Relaxed structures: AuI

In AuI, every I atom was replaced by Cl or Br. Each began in the structure of AuI, and the atoms and the lattice relaxed within its symmetry.

AuI (C2/m), relaxed in rVV10 (Quantum ESPRESSO):
{"group": "C2/m", "cell": {"a": 7.646, "b": 5.847, "c": 6.396, "beta": 98.8}, "sites": [["Au", "2a", 0, 0, 0], ["Au", "2b", 0, 0.5, 0], ["I", "4i", 0.2121, 0, 0.7055]]}

AuI (C2/m), relaxed in LDA (our DFT code):
{"group": "C2/m", "cell": {"a": 7.596, "b": 5.529, "c": 6.287, "beta": 101.11}, "sites": [["Au", "2a", 0, 0, 0], ["Au", "2b", 0, 0.5, 0], ["I", "4i", 0.2042, 0, 0.7139]]}

AuI (C2/m), relaxed in rev-vdW-DF2 (CP2K):
{"group": "C2/m", "cell": {"a": 7.767, "b": 5.672, "c": 6.595, "beta": 99.43}, "sites": [["Au", "2a", 0, 0, 0], ["Au", "2b", 0, 0.5, 0], ["I", "4i", 0.2099, 0, 0.7138]]}

AuCl (Cmme), relaxed in rVV10 (Quantum ESPRESSO):
{"group": "Cmme", "cell": {"a": 6.062, "b": 7.171, "c": 4.633}, "sites": [["Au", "4c", 0, 0, 0], ["Cl", "4g", 0, 0.25, 0.3315]]}

AuBr (Cmme), relaxed in rVV10 (Quantum ESPRESSO):
{"group": "Cmme", "cell": {"a": 5.91, "b": 6.034, "c": 6.338}, "sites": [["Au", "4e", 0.25, 0.25, 0], ["Br", "4g", 0, 0.25, 0.3253]]}

AuBr (started in Cmme), relaxed in LDA (our DFT code):
{"group": "C2/m", "cell": {"a": 5.623, "b": 5.741, "c": 6.363, "beta": 90.03}, "sites": [["Au", "2a", 0, 0, 0], ["Au", "2b", 0, 0.5, 0], ["Br", "4i", 0.2498, 0, 0.6825]]}

AuBr (started in Cmme), relaxed in rev-vdW-DF2 (CP2K):
{"group": "C2/m", "cell": {"a": 5.782, "b": 5.884, "c": 6.585, "beta": 90.02}, "sites": [["Au", "2a", 0, 0, 0], ["Au", "2b", 0, 0.5, 0], ["Br", "4i", 0.2499, 0, 0.6846]]}

AuBr (C2/m), held on the lattice of AuI, relaxed in rVV10 (Quantum ESPRESSO):
{"group": "C2/m", "cell": {"a": 7.644, "b": 5.848, "c": 6.392, "beta": 98.8}, "sites": [["Au", "2a", 0, 0, 0], ["Au", "2b", 0, 0.5, 0], ["Br", "4i", 0.2163, 0, 0.7381]]}

AuBr (C2/m), held on the lattice of AuI, relaxed in LDA (our DFT code):
{"group": "C2/m", "cell": {"a": 7.597, "b": 5.529, "c": 6.287, "beta": 101.12}, "sites": [["Au", "2a", 0, 0, 0], ["Au", "2b", 0, 0.5, 0], ["Br", "4i", 0.2101, 0, 0.7517]]}

AuBr (C2/m), held on the lattice of AuI, relaxed in rev-vdW-DF2 (CP2K):
{"group": "C2/m", "cell": {"a": 7.768, "b": 5.673, "c": 6.591, "beta": 99.43}, "sites": [["Au", "2a", 0, 0, 0], ["Au", "2b", 0, 0.5, 0], ["Br", "4i", 0.2156, 0, 0.7535]]}
